CaSnO2S (P4/mmm)

This crystal was built from BaSnO2S (P4/mmm; itself made from BaSnO3 by substitution) by replacing Ba by Ca.

Structure relaxed by PBEsol in the program Quantum ESPRESSO. Relaxed separately: the machine-learned potential SevenNet-0.

Computing times, on virtual CPUs of a shared server
Method | k-points | One run
PBEsol (Quantum ESPRESSO) | 9×9×8 | 2.1 min on 6 CPUs
r2SCAN (VASP) | 9×9×8 | not given
SevenNet-0 | n/a | under 1 s on 1 CPU
One run is the wall time to compute the 5-atom cell from scratch, at fixed geometry with those k-points, plus any analysis of its bands, orbitals and charges, which differs between methods.

A machine-learned potential finds that this structure, once disturbed, distorts and gains at least 322 meV per atom. The density of states is a broadened average over interpolated bands, and can be 20% or more from the value at the Fermi level itself. The orbitals' densities at the program's own Fermi level add up to more than the PBEsol density of states. Two such values in three are over 10% too low, and some by half. The formation energy's elemental references include the S8 molecule.

The crystal is tetragonal (P4/mmm). Its primitive cell in POSCAR format:
CaSnO2S
1.0
4.0261 0 0
0 4.0261 0
0 0 5.0858
O S Sn Ca
2 1 1 1
Direct
0.5 0 0
0 0.5 0
0 0 0.5
0 0 0
0.5 0.5 0.5

Formation energy (eV/atom): PBEsol gives −1.587, SevenNet-0 gives −1.557
Volume per atom (Å³): PBEsol gives 16.49, SevenNet-0 gives 16.68
Bulk modulus (GPa): SevenNet-0 gives 107
Density of states at E_F (states/eV per atom): PBEsol gives 0.04

It has no band gap in PBEsol, and the states at the Fermi level are mainly O p.

At 0 K, SevenNet-0 finds it unstable, with imaginary vibration at the zone centre (down to 215i cm⁻¹).